Relaxed structures: Ba2GaAsP

One point defect at a time was put into Ba2GaAsP: Ga-on-As antisite; As interstitial. The perfect cell has 30 atoms. Its lattice was held, and the atoms relaxed.

Ba2GaAsP (Pmmn), relaxed in PBEsol:
{"group": "Pmmn", "origin": 2, "cell": {"a": 4.425, "b": 8.46, "c": 7.881}, "sites": [["As", "2a", 0.25, 0.25, 0.8909], ["Ba", "4e", 0.25, 0.0146, 0.2355], ["Ga", "2a", 0.25, 0.25, 0.5855], ["P", "2b", 0.25, 0.75, 0.5473]]}

A neutral Ga-on-As antisite in Ba2GaAsP (Pmmn), 30-atom cell, relaxed in PBEsol:
{"group": "Pmm2", "cell": {"a": 8.46, "b": 13.276, "c": 7.881}, "sites": [["As", "1a", 0, 0, 0.892], ["As", "2g", 0, 0.334, 0.8929], ["As", "2h", 0.5, 0.174, 0.1118], ["Ba", "2e", 0.2373, 0, 0.2384], ["Ba", "2f", 0.2655, 0.5, 0.7512], ["Ba", "4i", 0.2262, 0.3324, 0.2402], ["Ba", "4i", 0.2655, 0.1684, 0.7665], ["Ga", "1a", 0, 0, 0.5862], ["Ga", "1d", 0.5, 0.5, 0.0923], ["Ga", "1d", 0.5, 0.5, 0.3979], ["Ga", "2g", 0, 0.3345, 0.5891], ["Ga", "2h", 0.5, 0.171, 0.4184], ["P", "1b", 0, 0.5, 0.4539], ["P", "1c", 0.5, 0, 0.5424], ["P", "2g", 0, 0.1691, 0.4537], ["P", "2h", 0.5, 0.3364, 0.5485]]}

A neutral Ga-on-As antisite in Ba2GaAsP (Pmmn), 30-atom cell, relaxed in r2SCAN:
{"group": "Pmm2", "cell": {"a": 8.596, "b": 13.616, "c": 7.963}, "sites": [["As", "1a", 0, 0, 0.8856], ["As", "2g", 0, 0.3364, 0.8929], ["As", "2h", 0.5, 0.1723, 0.114], ["Ba", "2e", 0.2384, 0, 0.2377], ["Ba", "2f", 0.2676, 0.5, 0.7566], ["Ba", "4i", 0.2299, 0.3331, 0.2384], ["Ba", "4i", 0.2624, 0.1698, 0.7648], ["Ga", "1a", 0, 0, 0.5792], ["Ga", "1d", 0.5, 0.5, 0.0993], ["Ga", "1d", 0.5, 0.5, 0.4008], ["Ga", "2g", 0, 0.3415, 0.593], ["Ga", "2h", 0.5, 0.171, 0.4191], ["P", "1b", 0, 0.5, 0.4524], ["P", "1c", 0.5, 0, 0.5391], ["P", "2g", 0, 0.1883, 0.4555], ["P", "2h", 0.5, 0.3375, 0.5465]]}

A neutral As interstitial in Ba2GaAsP (Pmmn), 30-atom cell, relaxed in PBEsol:
31
Lattice="0 0 -7.8813 0 -8.46 0 -13.276 0 0" pbc="T T T"
As -13.204 0 -6.952
As -8.816 0 -6.873
As -4.317 0 -6.873
Ba -6.567 -6.239 -6.079
Ba -6.567 -2.221 -6.079
Ba -10.998 -6.211 -5.958
Ba -2.135 -6.212 -5.958
Ba -10.998 -2.249 -5.958
Ba -2.135 -2.248 -5.958
Ga -13.204 0 -4.559
Ga -8.885 0 -4.485
Ga -4.248 0 -4.485
P -13.206 -4.23 -4.252
P -8.826 -4.23 -4.291
P -4.305 -4.23 -4.291
P -6.569 0 -3.493
P -11.083 0 -3.433
P -2.049 0 -3.433
Ga -6.566 -4.23 -3.276
Ga -11.029 -4.23 -3.18
Ga -2.105 -4.23 -3.18
Ba -13.205 -6.481 -1.758
Ba -8.845 -6.413 -1.808
Ba -4.289 -6.414 -1.808
Ba -13.205 -1.979 -1.758
Ba -8.845 -2.047 -1.808
Ba -4.289 -2.046 -1.808
As -6.568 0 -1.166
As -6.566 -4.23 -0.882
As -11.057 -4.23 -0.76
As -2.077 -4.23 -0.759
